Relaxed structures: InMo

In InMo, every In atom was replaced by Fe or Sb. Each began in the structure of InMo, and the atoms and the lattice relaxed within its symmetry.

MoSb (Pm-3m), relaxed in PBE:
{"group": "Pm-3m", "cell": {"a": 3.322}, "sites": [["Mo", "1b", 0.5, 0.5, 0.5], ["Sb", "1a", 0, 0, 0]]}
